Relaxed structures from a DFT study of interstitial Al in GeTe (R3m)

They can include metastable forms and reference structures, such as a clean host or a free molecule. Learned potentials proposed many of the starting structures, and made any amorphous part.

A periodic cell (AlGe25Te25, charge -1), relaxed in r2SCAN+rVV10:
51
Lattice="0 0 -10.8076 10.4285 6.0209 -3.6025 0 -12.0418 -3.6025" pbc="T T T"
Te 10.402 -3.692 -16.552
Ge 10.39 -1.376 -14.526
Al 8.35 1.95 -14.423
Ge 8.28 -4.808 -14.336
Te 2.079 -6.044 -12.981
Te 4.231 -2.416 -12.925
Te 8.378 -2.322 -12.856
Te 6.28 1.202 -12.906
Te 6.255 -6.036 -12.795
Te 8.415 4.748 -11.957
Ge 4.071 -7.332 -10.977
Ge 2.051 -3.66 -10.898
Ge 6.158 -3.7 -10.935
Ge 8.27 -0.079 -10.855
Ge 4.079 -0.122 -10.82
Ge 6.22 3.48 -10.812
Te 6.128 -8.449 -9.51
Te 4.132 -4.821 -9.408
Te 8.415 -4.729 -9.385
Te 2.089 -8.426 -9.289
Te 0.035 -4.81 -9.331
Te 2.021 -1.237 -9.314
Te 6.244 -1.211 -9.326
Te 4.067 2.327 -9.209
Te 8.3 2.326 -9.201
Ge 6.213 -6.211 -7.512
Ge 0.057 -9.683 -7.353
Ge 6.159 1.111 -7.405
Ge 8.32 4.765 -7.359
Ge 8.334 -2.59 -7.323
Ge 2.091 1.118 -7.278
Ge 10.426 1.105 -7.299
Ge 2.145 -6.157 -7.214
Ge 0.003 -2.635 -7.162
Ge 4.186 -2.548 -7.25
Te 4.273 -7.288 -5.748
Te 0.065 -7.214 -5.688
Te 6.364 -3.697 -5.732
Te 4.208 -0.031 -5.739
Te 8.367 0.12 -5.659
Te 2.311 -3.67 -5.582
Te 0.07 0.014 -5.602
Ge 2.155 -1.242 -3.827
Ge 4.153 2.303 -3.775
Ge 1.99 -8.531 -3.679
Ge 4.149 -4.939 -3.711
Ge 6.234 -1.322 -3.669
Ge 8.339 4.433 -3.681
Te 0.165 -2.373 -2.293
Te 2.144 1.213 -2.18
Ge 0.006 -0.175 -0.392

A periodic cell (AlGe50Te50, charge -1), relaxed in r2SCAN+rVV10:
101
Lattice="10.4285 -6.0209 -7.205 0 12.0418 -7.205 10.4285 6.0209 7.205" pbc="T T T"
Ge 10.436 3.553 -10.788
Ge 12.478 7.185 -10.811
Ge 8.342 7.285 -10.652
Te 16.53 9.786 -9.593
Te 10.428 -1.118 -9.358
Te 14.587 6.107 -9.365
Te 4.185 9.718 -9.378
Te 12.486 9.718 -9.384
Te 8.336 2.46 -9.243
Te 12.608 2.453 -9.196
Te 6.202 6.12 -9.213
Te 10.465 6.118 -9.214
Te 8.335 9.835 -9.215
Ge 10.391 1.156 -7.266
Ge 14.499 1.189 -7.284
Ge 14.605 8.418 -7.255
Ge 18.757 10.519 -7.322
Ge 12.413 -2.488 -7.229
Ge 8.34 4.703 -7.236
Ge 12.5 4.763 -7.241
Ge 6.236 8.394 -7.204
Ge 10.449 8.387 -7.21
Ge 4.094 11.976 -7.235
Ge 8.341 12.034 -7.201
Ge 12.581 11.98 -7.231
Te 10.359 -3.619 -5.765
Te 8.329 0.075 -5.76
Te 12.455 0.082 -5.769
Te 1.938 10.913 -5.834
Te 14.726 10.911 -5.827
Te 6.243 3.685 -5.738
Te 10.427 3.684 -5.739
Te 14.596 3.704 -5.723
Te 4.135 7.323 -5.746
Te 8.337 7.319 -5.717
Te 12.533 7.319 -5.749
Te 16.674 7.321 -5.743
Te 6.212 10.964 -5.727
Te 10.451 10.963 -5.727
Te 18.779 10.902 -4.818
Ge 14.466 -1.195 -3.816
Ge 8.341 9.487 -3.765
Ge 4.195 2.358 -3.686
Ge 12.488 2.362 -3.683
Ge 16.627 2.389 -3.731
Ge 6.213 13.203 -3.677
Ge 10.472 13.198 -3.683
Ge 6.302 -1.27 -3.628
Ge 10.379 -1.275 -3.633
Ge 8.339 2.336 -3.621
Ge 6.246 5.948 -3.617
Ge 2.116 5.999 -3.576
Ge 10.435 5.95 -3.619
Ge 14.567 6 -3.58
Ge 18.771 5.989 -3.607
Ge 4.154 9.575 -3.608
Ge 12.53 9.578 -3.606
Ge 16.683 9.588 -3.58
Ge 14.633 13.203 -3.606
Te 10.562 15.807 -2.396
Te 18.76 1.363 -2.272
Te 2.105 1.298 -2.219
Te 6.24 1.28 -2.153
Te 10.429 1.278 -2.156
Te 14.564 1.296 -2.217
Te 16.666 4.907 -2.153
Te 6.271 8.508 -2.185
Te 10.4 8.508 -2.185
Te 12.514 12.127 -2.159
Te 4.173 4.88 -2.125
Te 8.334 4.881 -2.139
Te 12.498 4.883 -2.125
Te 8.334 12.262 -2.096
Te 14.496 8.477 -1.996
Ge 16.666 -0.146 -0.433
Ge 12.603 7.21 -0.08
Ge 16.71 7.18 -0.064
Ge 12.506 14.442 -0.051
Ge 14.697 3.532 -0.028
Ge 18.765 3.545 -0.019
Ge 6.225 3.581 -0.013
Ge 10.459 3.58 -0.015
Ge 8.344 7.18 -0.025
Ge 6.23 10.774 -0.041
Ge 10.453 10.772 -0.038
Ge 14.61 10.784 -0.034
Al 8.337 14.069 -0.036
Te 16.736 2.396 1.441
Te 4.1 2.487 1.442
Te 12.568 2.489 1.442
Te 6.244 6.111 1.447
Te 10.426 6.111 1.445
Te 14.639 6.101 1.433
Te 8.336 9.729 1.435
Te 8.334 2.533 1.469
Te 12.502 9.722 1.487
Te 10.422 13.34 1.457
Ge 12.646 4.827 3.397
Ge 8.331 4.864 3.393
Ge 10.475 8.407 3.47
Ge 10.428 5.862 6.755

A periodic cell (AlGe25Te25, charge -1), relaxed in r2SCAN+rVV10:
51
Lattice="0 0 -10.8076 10.4285 6.0209 -3.6025 0 -12.0418 -3.6025" pbc="T T T"
Te 8.426 -7.174 -16.41
Ge 2.183 -8.482 -14.472
Ge 8.339 -4.969 -14.479
Te 0 -9.546 -12.966
Te 6.237 -6.159 -12.94
Te 4.123 -2.425 -12.906
Te 8.442 -2.391 -12.929
Te 6.281 1.226 -12.936
Te 2.102 -6.021 -12.749
Ge 6.513 -3.717 -11.185
Ge 8.513 0.018 -11.152
Ge 3.983 0.083 -11.016
Ge 0.189 -7.14 -10.901
Ge 2.196 -3.649 -10.916
Ge 6.265 3.484 -10.855
Ge 4.268 -7.202 -10.828
Ge 0.063 -0.091 -10.762
Ge 10.398 3.511 -10.729
Te 6.261 -1.207 -10.12
Te 0.031 -12.021 -9.285
Te 0.104 -4.731 -9.295
Te 4.256 -4.728 -9.251
Te 8.415 -4.724 -9.339
Te 10.408 -1.148 -9.302
Te 4.206 2.404 -9.286
Te 2.156 -8.355 -9.223
Te 6.344 -8.291 -9.182
Te 2.166 -1.145 -9.238
Te 8.325 2.368 -9.238
Al 8.841 -2.608 -7.701
Ge 6.645 -1.525 -7.609
Ge 2.349 -5.973 -7.464
Ge 0.089 -9.597 -7.366
Ge 6.359 -6.104 -7.274
Ge 2.126 1.084 -7.19
Ge 8.345 4.624 -7.244
Ge 4.376 -2.52 -7.112
Ge 6.354 0.887 -7.041
Te 2.08 -10.748 -5.734
Te 4.235 -7.183 -5.743
Te 1.995 -3.665 -5.489
Te 4.091 -0.012 -5.537
Te 6.146 -3.73 -5.369
Te 8.444 0.127 -5.381
Ge 4.223 -4.856 -3.706
Ge 2.088 -1.341 -3.692
Ge 6.32 -1.274 -3.659
Ge 8.425 2.344 -3.723
Ge 0.115 -4.836 -3.604
Ge 4.18 2.365 -3.647
Te 0.001 -2.396 -2.015

A periodic cell (AlGe50Te50, charge -1), relaxed in r2SCAN+rVV10:
101
Lattice="10.4285 -6.0209 -7.205 0 12.0418 -7.205 10.4285 6.0209 7.205" pbc="T T T"
Ge 10.377 3.546 -10.791
Ge 8.307 7.113 -10.772
Ge 12.516 7.188 -10.821
Te 10.344 -1.115 -9.392
Te 16.678 9.697 -9.353
Te 8.306 2.405 -9.33
Te 12.483 2.482 -9.331
Te 6.251 6.037 -9.284
Te 10.412 6.078 -9.319
Te 14.534 6.103 -9.325
Te 4.119 9.661 -9.299
Te 8.316 9.672 -9.29
Te 12.526 9.711 -9.3
Ge 12.465 4.761 -7.274
Ge 8.312 4.758 -7.166
Ge 6.268 8.362 -7.206
Ge 10.382 8.386 -7.244
Ge 14.575 8.392 -7.242
Ge 8.328 11.924 -7.221
Ge 4.143 11.981 -7.215
Ge 12.49 11.981 -7.165
Ge 16.667 11.995 -7.154
Ge 6.363 0.873 -7.063
Ge 10.393 1.203 -7.092
Ge 4.221 4.76 -7.147
Te 10.353 -3.516 -5.878
Te 14.533 3.674 -5.833
Te 12.457 7.325 -5.782
Te 16.668 7.325 -5.778
Te 12.499 0.061 -5.717
Te 10.412 3.733 -5.676
Te 4.132 7.309 -5.696
Te 8.325 7.307 -5.719
Te 2.033 10.924 -5.734
Te 6.225 10.891 -5.733
Te 10.401 10.877 -5.728
Te 14.573 10.883 -5.712
Te 18.754 10.91 -5.715
Te 6.262 3.769 -5.612
Te 8.461 0.135 -5.47
Ge 18.916 6.017 -3.96
Ge 16.706 2.259 -3.918
Ge 14.312 6.065 -3.798
Ge 4.176 2.279 -3.667
Ge 6.306 5.921 -3.653
Ge 2.226 5.974 -3.717
Ge 6.219 -1.329 -3.573
Ge 10.422 -1.264 -3.566
Ge 14.607 -1.236 -3.616
Ge 8.36 2.279 -3.622
Ge 12.544 2.345 -3.634
Ge 16.679 9.515 -3.595
Ge 4.141 9.597 -3.585
Ge 12.529 9.601 -3.55
Ge 6.252 13.183 -3.583
Ge 10.533 13.178 -3.625
Ge 14.685 13.194 -3.64
Ge 10.413 5.988 -3.537
Ge 8.318 9.621 -3.549
Te 16.634 4.855 -2.982
Te 6.228 1.203 -2.155
Te 2.06 1.262 -2.157
Te 14.674 1.322 -2.193
Te 18.743 1.287 -2.233
Te 4.165 4.868 -2.17
Te 10.45 1.25 -2.104
Te 8.345 4.908 -2.077
Te 12.501 4.88 -2.088
Te 14.582 8.446 -2.103
Te 6.216 8.537 -2.105
Te 10.408 8.541 -2.075
Te 8.288 12.124 -2.085
Te 10.391 15.68 -2.136
Te 12.489 12.074 -2.031
Al 19.187 3.388 -0.572
Ge 17.01 4.494 -0.461
Ge 2.123 3.553 -0.082
Ge 4.116 7.138 -0.09
Ge 8.335 7.094 -0.1
Ge 6.308 10.782 -0.082
Ge 10.52 10.85 -0.089
Ge 8.348 14.419 -0.053
Ge 12.539 14.39 -0.064
Ge 6.238 3.504 -0.037
Ge 12.536 7.125 0.024
Ge 10.413 17.987 -0.041
Ge 14.791 3.42 0.061
Ge 10.426 3.481 0.082
Te 6.202 5.967 1.339
Te 8.391 9.701 1.372
Te 10.437 13.364 1.439
Te 8.275 2.424 1.508
Te 4.117 2.463 1.465
Te 10.402 6.073 1.473
Te 12.514 9.716 1.505
Te 12.387 2.391 1.648
Te 14.517 6.037 1.587
Te 16.609 2.305 1.754
Ge 8.367 4.601 3.498
Ge 10.461 8.357 3.483
Ge 12.527 4.71 3.551

A periodic cell (AlGe25Te25, charge -2, atomic moments summing to 0.5 μB), relaxed in r2SCAN+rVV10:
51
Lattice="0 0 -10.8076 10.4285 6.0209 -3.6025 0 -12.0418 -3.6025" pbc="T T T"
Te 10.376 -3.667 -16.397
Ge 8.384 -4.714 -14.591
Ge 10.411 -1.098 -14.581
Te 1.976 -6.12 -12.873
Te 6.216 -6.095 -12.868
Te 4.162 -2.373 -12.885
Te 8.386 -2.403 -12.873
Te 6.239 1.17 -12.767
Te 8.424 4.759 -12.696
Ge 4.248 -7.379 -11.164
Ge 2.05 -3.345 -11.19
Ge 6.293 -3.489 -11.147
Ge 8.428 0.165 -11.109
Ge 4.242 0.09 -11.033
Ge 10.383 3.723 -10.958
Ge 2.075 -10.699 -10.865
Ge 8.289 -7.137 -10.906
Ge 6.33 3.65 -10.938
Te 4.064 -4.829 -10.113
Te 4.147 2.297 -9.258
Te 2.067 -8.447 -9.158
Te 6.159 -8.446 -9.216
Te 0.009 -4.832 -9.205
Te 8.221 -4.842 -9.179
Te 2.039 -1.27 -9.213
Te 6.191 -1.285 -9.242
Te 8.283 2.352 -9.226
Te 10.304 -1.296 -9.084
Te 10.425 5.995 -9.147
Al 4.138 -1.923 -7.672
Ge 4.146 -4.386 -7.616
Ge 10.299 -5.881 -7.391
Ge 6.263 1.347 -7.384
Ge 0.023 -9.556 -7.336
Ge 4.109 -9.5 -7.311
Ge 8.388 -2.295 -7.293
Ge 10.387 1.251 -7.308
Ge 6.196 -5.77 -7.191
Ge 2.132 -5.805 -7.088
Te 4.123 -0.126 -5.671
Te 10.216 3.612 -5.679
Te 4.069 -7.346 -5.509
Te 8.263 -0.023 -5.523
Te 1.885 -3.697 -5.326
Te 6.356 -3.651 -5.329
Ge 2.033 -8.376 -3.782
Ge 2.061 -1.055 -3.829
Ge 8.416 2.535 -3.752
Ge 4.185 -4.73 -3.704
Ge 6.364 -1.1 -3.715
Te 2.013 1.152 -2.027

A periodic cell (AlGe25Te25, atomic moments summing to 0.5 μB), relaxed in r2SCAN+rVV10:
51
Lattice="0 0 -10.8076 10.4285 6.0209 -3.6025 0 -12.0418 -3.6025" pbc="T T T"
Al 6.321 -5.957 -15.194
Ge 8.541 -4.693 -14.644
Ge 10.398 -1.208 -14.459
Te 8.419 4.845 -13.065
Te 0.001 -9.622 -12.971
Te 10.41 1.203 -12.959
Te 4.116 -9.632 -12.906
Te 2.046 -6.068 -12.89
Te 10.373 -6.016 -12.935
Te 4.206 -2.4 -12.938
Te 8.307 -2.448 -12.937
Te 6.241 1.243 -12.935
Te 6.097 -6.11 -12.473
Ge 4.122 -7.245 -10.866
Ge 8.305 -7.24 -10.855
Ge 2.009 -3.632 -10.871
Ge 6.233 -3.628 -10.869
Ge 4.126 -0.003 -10.852
Ge 8.306 -0.018 -10.851
Ge 10.37 3.632 -10.902
Ge 2.046 -10.854 -10.839
Ge 6.194 3.46 -10.795
Te 2.085 -1.179 -9.356
Te 4.12 -4.825 -9.301
Te 8.337 -4.81 -9.291
Te 6.266 -1.162 -9.321
Te 8.357 2.442 -9.33
Te 1.978 -8.478 -9.222
Ge 6.302 -5.994 -7.58
Ge 0.045 -9.592 -7.361
Ge 8.412 -2.387 -7.4
Ge 4.139 -9.648 -7.344
Ge 2.062 -6.027 -7.342
Ge 4.09 -2.43 -7.311
Ge 6.203 1.154 -7.284
Ge 10.408 1.18 -7.238
Te 6.317 -3.532 -5.862
Te 4.114 -7.254 -5.801
Te 4.157 0 -5.763
Te 8.361 0.009 -5.761
Te 2.08 -10.833 -5.744
Te 0.001 -7.208 -5.741
Te 2.107 -3.628 -5.74
Te 6.217 3.587 -5.697
Ge 0.041 -11.979 -3.794
Ge 2.079 -8.425 -3.787
Ge 6.232 -1.261 -3.695
Ge 8.263 2.358 -3.698
Ge 4.004 -4.792 -3.589
Ge 2.04 -1.221 -3.643
Te 0.038 -2.403 -2.108

A periodic cell (AlGe25Te25, atomic moments summing to 0.5 μB), relaxed in r2SCAN+rVV10:
51
Lattice="0 0 -10.8076 10.4285 6.0209 -3.6025 0 -12.0418 -3.6025" pbc="T T T"
Te 10.398 -3.678 -16.489
Ge 8.444 -4.844 -14.512
Ge 4.167 -4.859 -14.395
Te 4.124 -9.647 -12.86
Te 4.088 -2.435 -12.88
Te 8.34 -2.427 -12.921
Te 6.249 1.251 -12.924
Te 8.333 4.782 -12.863
Te 2.007 -6.084 -12.826
Te 6.216 -6.077 -12.85
Ge 8.441 0.062 -11.125
Ge 6.392 -3.583 -11.045
Ge 0.095 -7.174 -10.94
Ge 4.279 -7.125 -10.922
Ge 2.17 -3.602 -10.899
Ge 0.12 -0.078 -10.865
Ge 4.07 0.086 -10.943
Ge 6.295 3.63 -10.879
Te 6.325 -1.078 -9.779
Te 0.024 -4.802 -9.366
Te 10.398 -1.223 -9.379
Te 2.047 -8.438 -9.275
Te 6.227 -8.392 -9.266
Te 8.274 -4.855 -9.33
Te 4.183 -4.788 -9.258
Te 2.126 -1.211 -9.28
Te 8.31 2.385 -9.305
Te 10.403 5.968 -9.266
Al 9.039 -2.829 -7.78
Ge 0.134 -9.601 -7.436
Ge 2.291 -5.956 -7.42
Ge 8.46 4.729 -7.367
Ge 4.211 -9.562 -7.281
Ge 2.173 1.199 -7.273
Ge 6.29 -6.027 -7.208
Ge 0.012 -2.433 -7.216
Ge 6.909 -1.763 -7.224
Ge 6.208 1.307 -7.183
Ge 4.373 -2.366 -7.004
Te 2.046 -10.831 -5.731
Te 4.124 -7.243 -5.662
Te 10.406 3.554 -5.693
Te 2.009 -3.675 -5.611
Te 4.085 0.031 -5.568
Te 8.235 0.047 -5.602
Te 6.101 -3.822 -5.35
Ge 2.184 -8.428 -3.699
Ge 0.104 -4.822 -3.728
Ge 2.083 -1.214 -3.668
Ge 8.347 2.448 -3.708
Ge 6.269 -1.165 -3.613

A periodic cell (AlGe50Te50, charge -3), relaxed in r2SCAN+rVV10:
101
Lattice="10.4285 -6.0209 -7.205 0 12.0418 -7.205 10.4285 6.0209 7.205" pbc="T T T"
Ge 10.322 3.701 -10.921
Ge 8.302 7.269 -10.946
Ge 12.472 7.26 -10.848
Te 8.337 2.469 -9.396
Te 12.509 2.474 -9.366
Te 6.281 6.104 -9.395
Te 4.186 9.696 -9.368
Te 16.666 9.756 -9.37
Te 10.391 -1.14 -9.341
Te 10.477 6.105 -9.315
Te 14.615 6.136 -9.318
Te 8.431 9.726 -9.343
Te 12.589 9.726 -9.338
Ge 10.378 1.149 -7.367
Ge 8.298 4.836 -7.355
Ge 12.443 4.845 -7.402
Ge 6.204 8.419 -7.264
Ge 10.432 8.462 -7.25
Ge 14.588 8.459 -7.298
Ge 4.16 11.961 -7.288
Ge 8.36 11.982 -7.194
Ge 20.836 12.023 -7.19
Te 12.486 0.077 -5.881
Te 10.378 3.723 -5.878
Te 14.616 3.744 -5.89
Te 8.354 0.048 -5.781
Te 6.26 3.671 -5.816
Te 4.162 7.303 -5.769
Te 8.367 7.301 -5.776
Te 12.565 7.313 -5.777
Te 2.093 10.889 -5.78
Te 6.248 10.892 -5.775
Te 10.48 -3.54 -5.719
Te 16.737 7.299 -5.735
Te 14.612 10.907 -5.659
Te 10.359 10.886 -5.626
Te 18.856 10.896 -5.633
Ge 12.381 2.474 -4.041
Ge 16.83 2.469 -4.049
Ge 14.631 6.039 -3.853
Ge 18.72 6.098 -3.86
Ge 14.576 -1.454 -3.843
Ge 10.322 6.072 -3.812
Ge 10.49 -1.208 -3.688
Ge 8.394 2.357 -3.653
Ge 6.249 6.019 -3.657
Ge 12.543 9.612 -3.703
Ge 16.664 9.625 -3.713
Ge 8.43 9.744 -3.729
Ge 14.607 13.193 -3.67
Ge 10.481 13.287 -3.722
Ge 6.31 -1.237 -3.609
Ge 4.171 2.422 -3.626
Ge 1.999 6.009 -3.621
Ge 4.157 9.614 -3.598
Ge 6.244 13.282 -3.607
Te 14.604 1.231 -3.044
Te 12.575 4.879 -2.284
Te 2.068 1.298 -2.173
Te 6.288 1.299 -2.165
Te 10.543 1.303 -2.242
Te 18.683 1.296 -2.241
Te 16.699 4.841 -2.212
Te 4.161 4.88 -2.189
Te 8.369 4.91 -2.223
Te 6.258 8.501 -2.162
Te 10.434 8.5 -2.211
Te 14.618 8.49 -2.201
Te 12.512 12.122 -2.183
Te 8.303 12.141 -2.109
Te 10.389 15.754 -2.135
Ge 14.598 1.749 -0.557
Al 14.598 4.181 -0.627
Ge 2.004 3.595 -0.155
Ge 8.382 7.224 -0.159
Ge 4.171 7.293 -0.173
Ge 6.302 10.886 -0.235
Ge 6.226 3.543 -0.097
Ge 12.507 7.236 -0.117
Ge 16.733 7.203 -0.123
Ge 14.605 10.796 -0.087
Ge 10.463 10.853 -0.144
Ge 12.493 14.426 -0.055
Ge 16.535 0.246 0.019
Ge 12.645 0.254 0.008
Ge 10.431 3.569 0.01
Ge 18.748 3.565 -0.036
Ge 8.329 14.499 -0.046
Te 4.157 2.396 1.338
Te 14.61 6.024 1.319
Te 6.308 6.116 1.309
Te 8.393 9.756 1.335
Te 8.317 2.478 1.431
Te 10.446 6.11 1.401
Te 12.531 9.7 1.386
Te 10.405 13.301 1.441
Te 12.351 2.49 1.683
Te 16.855 2.496 1.683
Ge 8.308 4.82 3.54
Ge 12.485 4.8 3.591
Ge 10.373 8.406 3.551

A periodic cell (AlGe50Te50, charge -1), relaxed in r2SCAN+rVV10:
101
Lattice="10.4285 -6.0209 -7.205 0 12.0418 -7.205 10.4285 6.0209 7.205" pbc="T T T"
Ge 10.43 3.625 -10.774
Ge 12.475 7.244 -10.818
Ge 8.332 7.361 -10.712
Te 16.541 9.71 -9.567
Te 10.44 -1.166 -9.36
Te 14.584 6.032 -9.381
Te 4.192 9.673 -9.386
Te 12.486 9.672 -9.385
Te 8.335 2.4 -9.265
Te 6.215 6.091 -9.251
Te 10.454 6.095 -9.253
Te 12.629 2.375 -9.233
Te 8.338 9.8 -9.239
Ge 10.398 1.228 -7.252
Ge 14.516 1.233 -7.28
Ge 14.594 8.46 -7.286
Ge 18.763 10.494 -7.336
Ge 12.415 -2.435 -7.209
Ge 8.337 4.793 -7.221
Ge 16.647 4.799 -7.228
Ge 12.486 4.85 -7.241
Ge 6.236 8.456 -7.221
Ge 10.439 8.455 -7.224
Te 10.363 -3.686 -5.792
Te 8.338 0.029 -5.77
Te 12.459 0.033 -5.779
Te 6.255 3.647 -5.763
Te 10.418 3.648 -5.758
Te 14.58 3.646 -5.759
Te 4.15 7.269 -5.772
Te 12.523 7.272 -5.768
Te 16.671 7.259 -5.779
Te 1.98 10.845 -5.826
Te 14.693 10.845 -5.823
Te 8.337 7.294 -5.727
Te 6.229 10.903 -5.737
Te 10.444 10.904 -5.739
Te 18.766 10.888 -4.815
Ge 14.49 -1.144 -3.76
Ge 4.183 2.412 -3.655
Ge 12.494 2.406 -3.655
Ge 16.634 2.471 -3.694
Ge 8.341 9.51 -3.717
Ge 6.193 13.244 -3.695
Ge 10.48 13.243 -3.693
Ge 6.29 -1.192 -3.637
Ge 10.388 -1.193 -3.635
Ge 8.335 2.4 -3.614
Ge 2.136 6.033 -3.561
Ge 6.236 6.003 -3.61
Ge 10.43 6.006 -3.609
Ge 14.537 6.034 -3.563
Ge 18.763 6.039 -3.59
Ge 4.155 9.619 -3.613
Ge 12.529 9.622 -3.615
Ge 16.669 9.646 -3.57
Ge 14.627 13.265 -3.615
Te 10.565 15.731 -2.362
Te 18.767 1.318 -2.275
Te 2.119 1.248 -2.212
Te 6.245 1.232 -2.161
Te 10.427 1.23 -2.162
Te 14.56 1.247 -2.217
Te 16.661 4.854 -2.156
Te 6.274 8.45 -2.174
Te 10.409 8.453 -2.171
Te 12.522 12.057 -2.176
Te 4.188 4.814 -2.126
Te 8.336 4.832 -2.147
Te 12.484 4.815 -2.13
Te 8.336 12.214 -2.113
Te 14.478 8.397 -2.027
Ge 16.675 -0.107 -0.37
Ge 12.586 7.256 -0.077
Al 8.338 14.032 -0.059
Ge 12.508 14.481 -0.082
Ge 4.114 0.007 -0.022
Ge 8.337 0.024 -0.013
Ge 12.561 0.009 -0.022
Ge 6.246 3.635 0.009
Ge 10.429 3.636 0.005
Ge 14.685 3.589 -0.006
Ge 18.764 3.599 -0.012
Ge 8.339 7.23 -0.005
Ge 16.706 7.248 -0.05
Ge 10.459 10.823 -0.023
Ge 14.613 10.869 -0.036
Te 16.739 2.333 1.413
Te 4.12 2.432 1.439
Te 12.556 2.433 1.438
Te 14.645 6.056 1.426
Te 8.342 9.669 1.442
Te 12.521 9.667 1.447
Te 10.433 13.283 1.429
Te 8.339 2.454 1.476
Te 6.256 6.048 1.458
Te 10.421 6.05 1.455
Ge 8.337 4.912 3.423
Ge 12.616 4.881 3.449
Ge 10.471 8.492 3.511
Ge 10.423 5.912 6.831

A periodic cell (AlGe25Te25, charge +3), relaxed in r2SCAN+rVV10:
51
Lattice="0 0 -10.8076 10.4285 6.0209 -3.6025 0 -12.0418 -3.6025" pbc="T T T"
Te 8.378 -7.172 -16.458
Ge 0.269 -11.875 -14.457
Ge 6.211 -8.449 -14.456
Ge 2.087 -8.419 -14.405
Ge 8.318 -4.785 -14.429
Ge 6.25 -1.238 -14.412
Ge 8.354 2.18 -14.422
Te 6.248 -5.993 -12.95
Te 0.032 -9.583 -12.908
Te 4.181 -9.621 -12.907
Te 2.087 -5.988 -12.941
Te 4.177 -2.376 -12.943
Te 8.384 -2.373 -12.899
Te 6.279 1.22 -12.937
Ge 4.153 -7.151 -10.882
Ge 2.055 -3.597 -10.87
Ge 6.148 -3.628 -10.912
Ge 8.326 -0.109 -10.87
Ge 0.011 -7.221 -10.81
Ge 4.182 -0.017 -10.807
Te 6.244 -8.43 -9.37
Te 8.351 -4.727 -9.422
Te 8.352 2.408 -9.359
Te 0.039 -12.005 -9.334
Te 2.122 -8.392 -9.334
Te 0.053 -4.79 -9.305
Te 4.172 -4.78 -9.337
Te 2.144 -1.186 -9.311
Te 6.283 -1.21 -9.333
Ge 8.477 4.827 -7.709
Ge 0.118 -9.655 -7.303
Ge 8.339 -2.468 -7.27
Ge 6.318 1.147 -7.29
Ge 10.371 1.085 -7.323
Ge 2.214 1.274 -7.284
Ge 2.052 -6.023 -7.215
Ge 6.085 -5.912 -7.168
Ge 0.016 -2.438 -7.246
Ge 4.173 -2.404 -7.215
Te 0.018 -7.231 -5.739
Te 4.169 -7.202 -5.708
Te 2.12 -3.578 -5.71
Te 6.291 -3.563 -5.694
Te 4.22 0.033 -5.736
Te 8.372 0.001 -5.733
Al 8.421 4.838 -4.718
Ge 4.095 -4.796 -3.659
Ge 2.169 -1.094 -3.721
Ge 4.265 2.463 -3.69
Te 0.084 -2.435 -2.272
Te 2.147 1.24 -2.102

A periodic cell (AlGe25Te25, charge +3), relaxed in HSE06:
51
Lattice="0 0 -10.8076 10.4285 6.0209 -3.6025 0 -12.0418 -3.6025" pbc="T T T"
Ge 8.322 -4.816 -14.44
Ge 10.415 -1.233 -14.403
Ge 8.347 2.112 -14.448
Te 6.255 -6.025 -12.968
Te 0.043 -9.594 -12.903
Te 2.075 -6.015 -12.948
Te 4.167 -2.414 -12.935
Te 8.373 -2.406 -12.899
Te 6.272 1.178 -12.942
Te 8.43 4.848 -12.859
Ge 4.077 -7.183 -10.916
Ge 6.137 -3.681 -10.912
Ge 2.019 -3.614 -10.872
Ge 8.31 -0.142 -10.874
Ge 6.189 3.548 -10.867
Ge 4.178 -0.042 -10.82
Ge 0.213 0.104 -10.754
Te 8.348 -4.779 -9.394
Te 8.359 2.374 -9.366
Te 2.111 -8.425 -9.33
Te 0.037 -4.817 -9.313
Te 4.17 -4.833 -9.334
Te 6.283 -1.253 -9.343
Te 2.157 -1.22 -9.301
Te 4.182 2.395 -9.331
Ge 8.285 4.758 -7.686
Ge 0.082 -9.694 -7.295
Ge 8.331 -2.514 -7.272
Ge 6.268 1.073 -7.312
Ge 10.332 1.097 -7.311
Ge 2.037 -6.062 -7.207
Ge 6.034 -5.91 -7.226
Ge 0.006 -2.464 -7.237
Ge 4.161 -2.448 -7.2
Ge 2.124 1.204 -7.24
Te 6.25 3.591 -5.87
Te 0.011 -7.262 -5.732
Te 4.173 -7.239 -5.732
Te 2.121 -3.62 -5.695
Te 6.297 -3.611 -5.705
Te 0.041 -0.003 -5.722
Te 4.208 -0.015 -5.732
Te 8.351 -0.034 -5.733
Al 8.356 4.785 -4.702
Ge 4.051 -4.81 -3.671
Ge 2.106 -1.138 -3.699
Ge 4.186 2.39 -3.666
Ge 2.071 -8.442 -3.618
Ge 6.217 -1.262 -3.604
Te 0.066 -2.458 -2.197
Te 2.143 1.211 -2.124
